Relaxed structures: Al4Zr2C5

In Al4Zr2C5, one Zr atom in 6 was replaced by Sc or Mo. All runs used one cell of 33 atoms, in which the atoms and the lattice relaxed.

Sc substituting for Zr in Al4Zr2C5 (C2/m), 1 in 6, relaxed in r2SCAN (VASP):
33
Lattice="5.014 -2.8948 0 -5.0139 -2.8946 0 1.6713 -0.9649 -13.6419" pbc="T T T"
Al -1.673 -2.894 -12.72
Al 1.672 -2.894 -12.72
Al 5.014 -2.896 -12.72
C -1.67 -4.824 -12.4
C 1.67 -4.824 -12.399
C 0 -1.931 -12.4
Al -1.659 -4.818 -10.453
Al 1.659 -4.818 -10.453
Al 0 -1.944 -10.453
C -1.678 -2.891 -9.572
C 1.679 -2.891 -9.572
C 5.014 -2.903 -9.572
Sc 0 -3.86 -8.191
Zr 3.343 -3.86 -8.195
Zr 1.671 -0.965 -8.195
C 1.691 -4.836 -6.807
C 0 -1.907 -6.807
C 3.323 -1.941 -6.807
Zr 0 -5.786 -5.483
Zr -1.669 -2.896 -5.482
Zr 1.669 -2.896 -5.483
C 0 -3.86 -4.074
C 3.343 -3.86 -4.068
C 1.671 -0.965 -4.068
Al 1.675 -4.827 -3.182
Al 0 -1.926 -3.182
Al 3.339 -1.932 -3.182
C 1.671 -4.824 -1.24
C 0.001 -1.93 -1.24
C 3.343 -1.93 -1.24
Al -3.342 -3.859 -0.911
Al 0 -3.859 -0.911
Al 3.343 -3.861 -0.911

Sc substituting for Zr in Al4Zr2C5 (C2/m), 1 in 6, relaxed in PBEsol (VASP) (doubtful: it relaxed to a cell whose proportions differ from the given one's by over 8%):
33
Lattice="5.0011 -2.8874 -0.0002 -5.001 -2.8872 0.0001 1.6673 -0.9626 -13.5834" pbc="T T T"
Al -1.668 -2.887 -12.65
Al 1.668 -2.887 -12.65
Al 5.001 -2.889 -12.65
C -1.666 -4.812 -12.337
C 1.666 -4.812 -12.337
C 0 -1.926 -12.337
Al -1.655 -4.805 -10.382
Al 1.655 -4.805 -10.382
Al 0 -1.939 -10.382
C -1.672 -2.884 -9.508
C 1.673 -2.884 -9.508
C 5.001 -2.894 -9.508
Sc 0 -3.85 -8.146
Zr 3.334 -3.85 -8.148
Zr 1.667 -0.963 -8.148
C 1.684 -4.822 -6.783
C 0 -1.906 -6.783
C 3.317 -1.935 -6.783
Zr 0 -5.771 -5.469
Zr -1.664 -2.889 -5.468
Zr 1.664 -2.889 -5.469
C 0 -3.85 -4.079
C 3.334 -3.85 -4.075
C 1.667 -0.963 -4.075
Al 1.671 -4.814 -3.192
Al 0.001 -1.921 -3.192
Al 3.331 -1.927 -3.192
C 1.666 -4.812 -1.244
C 0.001 -1.925 -1.244
C 3.335 -1.925 -1.244
Al 3.334 -3.851 -0.92
Al -3.333 -3.849 -0.92
Al 0 -3.85 -0.92

Mo substituting for Zr in Al4Zr2C5 (C2/m), 1 in 6, relaxed in r2SCAN (VASP):
33
Lattice="4.9813 -2.8759 0.0001 -4.9812 -2.8757 0 1.6602 -0.9585 -13.6308" pbc="T T T"
Al -1.664 -2.874 -12.712
Al 1.664 -2.873 -12.712
Al 4.98 -2.88 -12.712
C -1.658 -4.792 -12.379
C 1.658 -4.792 -12.38
C 0 -1.92 -12.379
Al -1.608 -4.763 -10.45
Al 1.608 -4.763 -10.451
Al 0 -1.978 -10.45
C 0 -5.741 -9.546
C -1.651 -2.881 -9.546
C 1.651 -2.881 -9.546
Zr 3.321 -3.835 -8.236
Zr 1.66 -0.959 -8.236
Mo 0 -3.834 -7.915
C -1.587 -4.751 -6.859
C 1.587 -4.751 -6.858
C 0 -2.002 -6.859
Zr -1.675 -2.867 -5.482
Zr 1.675 -2.868 -5.483
Zr 4.981 -2.892 -5.483
C 0 -3.834 -4.072
C 3.321 -3.835 -4.08
C 1.661 -0.959 -4.08
Al -1.645 -4.785 -3.175
Al 1.644 -4.784 -3.175
Al 0.001 -1.935 -3.175
C 1.66 -4.793 -1.243
C 0.001 -1.916 -1.244
C 3.32 -1.919 -1.243
Al -3.319 -3.834 -0.916
Al -0.001 -3.834 -0.915
Al 3.321 -3.836 -0.916

Mo substituting for Zr in Al4Zr2C5 (C2/m), 1 in 6, relaxed in PBEsol (VASP) (doubtful: it relaxed to a cell whose proportions differ from the given one's by over 8%):
33
Lattice="4.9677 -2.8681 0.0002 -4.9676 -2.868 -0.0001 1.6555 -0.9558 -13.578" pbc="T T T"
Al -1.658 -2.867 -12.651
Al 1.658 -2.866 -12.65
Al 4.967 -2.871 -12.65
C -1.655 -4.779 -12.32
C 1.655 -4.779 -12.321
C 0 -1.913 -12.32
Al -1.61 -4.753 -10.383
Al 1.61 -4.753 -10.383
Al 0 -1.965 -10.383
C 0 -5.719 -9.482
C -1.642 -2.876 -9.482
C 1.641 -2.876 -9.482
Zr 3.312 -3.824 -8.179
Zr 1.656 -0.956 -8.179
Mo 0 -3.824 -7.9
C -1.587 -4.74 -6.833
C 1.587 -4.74 -6.833
C 0 -1.992 -6.833
Zr -1.67 -2.86 -5.477
Zr 1.669 -2.86 -5.478
Zr 4.968 -2.883 -5.478
C 0 -3.824 -4.08
C 3.312 -3.824 -4.085
C 1.656 -0.956 -4.085
Al -1.641 -4.772 -3.19
Al 1.641 -4.771 -3.19
Al 0 -1.929 -3.19
C 1.656 -4.78 -1.248
C 0.001 -1.911 -1.248
C 3.311 -1.913 -1.248
Al -3.311 -3.823 -0.926
Al -0.001 -3.824 -0.926
Al 3.312 -3.825 -0.926
